Relaxed structures: ZrSn2Se4Te2

Biaxial strain was applied to ZrSn2Se4Te2 in the (0001) plane. Positive strain is tensile. The atoms and the rest of the lattice relaxed, so that the only stress is the imposed one.

ZrSn2Se4Te2 (P3m1), relaxed in LDA (CP2K):
{"group": "P3m1", "cell": {"a": 3.836, "c": 18.539}, "sites": [["Se", "1b", "1/3", "2/3", 0.0817], ["Se", "1b", "1/3", "2/3", 0.4321], ["Se", "1b", "1/3", "2/3", 0.7461], ["Se", "1c", "2/3", "1/3", 0.5774], ["Sn", "1a", 0, 0, 0.348], ["Sn", "1a", 0, 0, 0.6618], ["Te", "1c", "2/3", "1/3", 0.2477], ["Te", "1c", "2/3", "1/3", 0.9026], ["Zr", "1a", 0, 0, 0.0024]]}

ZrSn2Se4Te2 (P3m1), -0.75% biaxial strain in the (0001) plane, relaxed in r2SCAN+D3(BJ) (our DFT code):
{"group": "P3m1", "cell": {"a": 3.858, "c": 19.329}, "sites": [["Se", "1b", "1/3", "2/3", 0.0812], ["Se", "1b", "1/3", "2/3", 0.4253], ["Se", "1b", "1/3", "2/3", 0.7442], ["Se", "1c", "2/3", "1/3", 0.582], ["Sn", "1a", 0, 0, 0.3442], ["Sn", "1a", 0, 0, 0.663], ["Te", "1c", "2/3", "1/3", 0.2484], ["Te", "1c", "2/3", "1/3", 0.9074], ["Zr", "1a", 0, 0, 0.0042]]}

ZrSn2Se4Te2 (P3m1), -0.75% biaxial strain in the (0001) plane, relaxed in rVV10 (our DFT code):
{"group": "P3m1", "cell": {"a": 3.93, "c": 19.184}, "sites": [["Se", "1b", "1/3", "2/3", 0.0809], ["Se", "1b", "1/3", "2/3", 0.4315], ["Se", "1b", "1/3", "2/3", 0.7466], ["Se", "1c", "2/3", "1/3", 0.5779], ["Sn", "1a", 0, 0, 0.3475], ["Sn", "1a", 0, 0, 0.6622], ["Te", "1c", "2/3", "1/3", 0.2465], ["Te", "1c", "2/3", "1/3", 0.9042], ["Zr", "1a", 0, 0, 0.0028]]}

ZrSn2Se4Te2 (P3m1), -0.75% biaxial strain in the (0001) plane, relaxed in HSE06+D3(BJ) (our DFT code):
{"group": "P3m1", "cell": {"a": 3.806, "c": 18.432}, "sites": [["Se", "1b", "1/3", "2/3", 0.0856], ["Se", "1b", "1/3", "2/3", 0.428], ["Se", "1b", "1/3", "2/3", 0.7483], ["Se", "1c", "2/3", "1/3", 0.5794], ["Sn", "1a", 0, 0, 0.3433], ["Sn", "1a", 0, 0, 0.6637], ["Te", "1c", "2/3", "1/3", 0.2445], ["Te", "1c", "2/3", "1/3", 0.9033], ["Zr", "1a", 0, 0, 0.004]]}

ZrSn2Se4Te2 (P3m1), -0.75% biaxial strain in the (0001) plane, relaxed in LDA (CP2K):
{"group": "P3m1", "cell": {"a": 3.807, "c": 18.671}, "sites": [["Se", "1b", "1/3", "2/3", 0.0822], ["Se", "1b", "1/3", "2/3", 0.4313], ["Se", "1b", "1/3", "2/3", 0.7464], ["Se", "1c", "2/3", "1/3", 0.578], ["Sn", "1a", 0, 0, 0.3474], ["Sn", "1a", 0, 0, 0.6622], ["Te", "1c", "2/3", "1/3", 0.2468], ["Te", "1c", "2/3", "1/3", 0.903], ["Zr", "1a", 0, 0, 0.0027]]}

ZrSn2Se4Te2 (P3m1), +0.75% biaxial strain in the (0001) plane, relaxed in r2SCAN+D3(BJ) (our DFT code):
{"group": "P3m1", "cell": {"a": 3.916, "c": 19.084}, "sites": [["Se", "1b", "1/3", "2/3", 0.0804], ["Se", "1b", "1/3", "2/3", 0.4262], ["Se", "1b", "1/3", "2/3", 0.7436], ["Se", "1c", "2/3", "1/3", 0.5815], ["Sn", "1a", 0, 0, 0.3448], ["Sn", "1a", 0, 0, 0.6624], ["Te", "1c", "2/3", "1/3", 0.2498], ["Te", "1c", "2/3", "1/3", 0.9073], ["Zr", "1a", 0, 0, 0.004]]}

ZrSn2Se4Te2 (P3m1), +0.75% biaxial strain in the (0001) plane, relaxed in rVV10 (our DFT code):
{"group": "P3m1", "cell": {"a": 3.99, "c": 18.9}, "sites": [["Se", "1b", "1/3", "2/3", 0.0801], ["Se", "1b", "1/3", "2/3", 0.4329], ["Se", "1b", "1/3", "2/3", 0.7461], ["Se", "1c", "2/3", "1/3", 0.5769], ["Sn", "1a", 0, 0, 0.3484], ["Sn", "1a", 0, 0, 0.6615], ["Te", "1c", "2/3", "1/3", 0.2478], ["Te", "1c", "2/3", "1/3", 0.9038], ["Zr", "1a", 0, 0, 0.0025]]}

ZrSn2Se4Te2 (P3m1), +0.75% biaxial strain in the (0001) plane, relaxed in HSE06+D3(BJ) (our DFT code):
{"group": "P3m1", "cell": {"a": 3.863, "c": 18.198}, "sites": [["Se", "1b", "1/3", "2/3", 0.0846], ["Se", "1b", "1/3", "2/3", 0.4292], ["Se", "1b", "1/3", "2/3", 0.7475], ["Se", "1c", "2/3", "1/3", 0.5787], ["Sn", "1a", 0, 0, 0.3442], ["Sn", "1a", 0, 0, 0.6629], ["Te", "1c", "2/3", "1/3", 0.2463], ["Te", "1c", "2/3", "1/3", 0.903], ["Zr", "1a", 0, 0, 0.0037]]}

ZrSn2Se4Te2 (P3m1), +0.75% biaxial strain in the (0001) plane, relaxed in LDA (CP2K):
{"group": "P3m1", "cell": {"a": 3.864, "c": 18.388}, "sites": [["Se", "1b", "1/3", "2/3", 0.0812], ["Se", "1b", "1/3", "2/3", 0.4332], ["Se", "1b", "1/3", "2/3", 0.7458], ["Se", "1c", "2/3", "1/3", 0.5767], ["Sn", "1a", 0, 0, 0.3488], ["Sn", "1a", 0, 0, 0.6613], ["Te", "1c", "2/3", "1/3", 0.2485], ["Te", "1c", "2/3", "1/3", 0.9022], ["Zr", "1a", 0, 0, 0.0022]]}

ZrSn2Se4Te2 (P3m1), +1.5% biaxial strain in the (0001) plane, relaxed in r2SCAN+D3(BJ) (our DFT code):
{"group": "P3m1", "cell": {"a": 3.945, "c": 18.946}, "sites": [["Se", "1b", "1/3", "2/3", 0.08], ["Se", "1b", "1/3", "2/3", 0.4269], ["Se", "1b", "1/3", "2/3", 0.7432], ["Se", "1c", "2/3", "1/3", 0.581], ["Sn", "1a", 0, 0, 0.3452], ["Sn", "1a", 0, 0, 0.6619], ["Te", "1c", "2/3", "1/3", 0.2507], ["Te", "1c", "2/3", "1/3", 0.9072], ["Zr", "1a", 0, 0, 0.0039]]}

ZrSn2Se4Te2 (P3m1), +1.5% biaxial strain in the (0001) plane, relaxed in rVV10 (our DFT code):
{"group": "P3m1", "cell": {"a": 4.019, "c": 18.747}, "sites": [["Se", "1b", "1/3", "2/3", 0.0797], ["Se", "1b", "1/3", "2/3", 0.4339], ["Se", "1b", "1/3", "2/3", 0.7458], ["Se", "1c", "2/3", "1/3", 0.5762], ["Sn", "1a", 0, 0, 0.349], ["Sn", "1a", 0, 0, 0.6609], ["Te", "1c", "2/3", "1/3", 0.2485], ["Te", "1c", "2/3", "1/3", 0.9035], ["Zr", "1a", 0, 0, 0.0024]]}

ZrSn2Se4Te2 (P3m1), +1.5% biaxial strain in the (0001) plane, relaxed in HSE06+D3(BJ) (our DFT code):
{"group": "P3m1", "cell": {"a": 3.892, "c": 18.075}, "sites": [["Se", "1b", "1/3", "2/3", 0.084], ["Se", "1b", "1/3", "2/3", 0.4299], ["Se", "1b", "1/3", "2/3", 0.747], ["Se", "1c", "2/3", "1/3", 0.5783], ["Sn", "1a", 0, 0, 0.3449], ["Sn", "1a", 0, 0, 0.6625], ["Te", "1c", "2/3", "1/3", 0.247], ["Te", "1c", "2/3", "1/3", 0.9028], ["Zr", "1a", 0, 0, 0.0035]]}

ZrSn2Se4Te2 (P3m1), +1.5% biaxial strain in the (0001) plane, relaxed in LDA (CP2K):
{"group": "P3m1", "cell": {"a": 3.893, "c": 18.21}, "sites": [["Se", "1b", "1/3", "2/3", 0.0809], ["Se", "1b", "1/3", "2/3", 0.4347], ["Se", "1b", "1/3", "2/3", 0.7453], ["Se", "1c", "2/3", "1/3", 0.5756], ["Sn", "1a", 0, 0, 0.3497], ["Sn", "1a", 0, 0, 0.6604], ["Te", "1c", "2/3", "1/3", 0.2496], ["Te", "1c", "2/3", "1/3", 0.9017], ["Zr", "1a", 0, 0, 0.0021]]}

ZrSn2Se4Te2 (P3m1), +1.5% biaxial strain in the (0001) plane, other dimensions held, relaxed in r2SCAN+D3(BJ) (our DFT code):
{"group": "P3m1", "cell": {"a": 3.945, "c": 19.211}, "sites": [["Se", "1b", "1/3", "2/3", 0.0791], ["Se", "1b", "1/3", "2/3", 0.4254], ["Se", "1b", "1/3", "2/3", 0.7425], ["Se", "1c", "2/3", "1/3", 0.5823], ["Sn", "1a", 0, 0, 0.3448], ["Sn", "1a", 0, 0, 0.6622], ["Te", "1c", "2/3", "1/3", 0.2513], ["Te", "1c", "2/3", "1/3", 0.9084], ["Zr", "1a", 0, 0, 0.004]]}

ZrSn2Se4Te2 (P3m1), +1.5% biaxial strain in the (0001) plane, other dimensions held, relaxed in rVV10 (our DFT code):
{"group": "P3m1", "cell": {"a": 4.019, "c": 19.046}, "sites": [["Se", "1b", "1/3", "2/3", 0.0785], ["Se", "1b", "1/3", "2/3", 0.4325], ["Se", "1b", "1/3", "2/3", 0.7449], ["Se", "1c", "2/3", "1/3", 0.5775], ["Sn", "1a", 0, 0, 0.3488], ["Sn", "1a", 0, 0, 0.6611], ["Te", "1c", "2/3", "1/3", 0.2495], ["Te", "1c", "2/3", "1/3", 0.9047], ["Zr", "1a", 0, 0, 0.0024]]}

ZrSn2Se4Te2 (P3m1), +1.5% biaxial strain in the (0001) plane, other dimensions held, relaxed in HSE06+D3(BJ) (our DFT code):
{"group": "P3m1", "cell": {"a": 3.892, "c": 18.314}, "sites": [["Se", "1b", "1/3", "2/3", 0.0832], ["Se", "1b", "1/3", "2/3", 0.4284], ["Se", "1b", "1/3", "2/3", 0.7466], ["Se", "1c", "2/3", "1/3", 0.5797], ["Sn", "1a", 0, 0, 0.3443], ["Sn", "1a", 0, 0, 0.663], ["Te", "1c", "2/3", "1/3", 0.2474], ["Te", "1c", "2/3", "1/3", 0.9039], ["Zr", "1a", 0, 0, 0.0036]]}

ZrSn2Se4Te2 (P3m1), +1.5% biaxial strain in the (0001) plane, other dimensions held, relaxed in LDA (CP2K):
{"group": "P3m1", "cell": {"a": 3.893, "c": 18.539}, "sites": [["Se", "1b", "1/3", "2/3", 0.0794], ["Se", "1b", "1/3", "2/3", 0.433], ["Se", "1b", "1/3", "2/3", 0.7444], ["Se", "1c", "2/3", "1/3", 0.5773], ["Sn", "1a", 0, 0, 0.3495], ["Sn", "1a", 0, 0, 0.6608], ["Te", "1c", "2/3", "1/3", 0.2506], ["Te", "1c", "2/3", "1/3", 0.903], ["Zr", "1a", 0, 0, 0.0019]]}
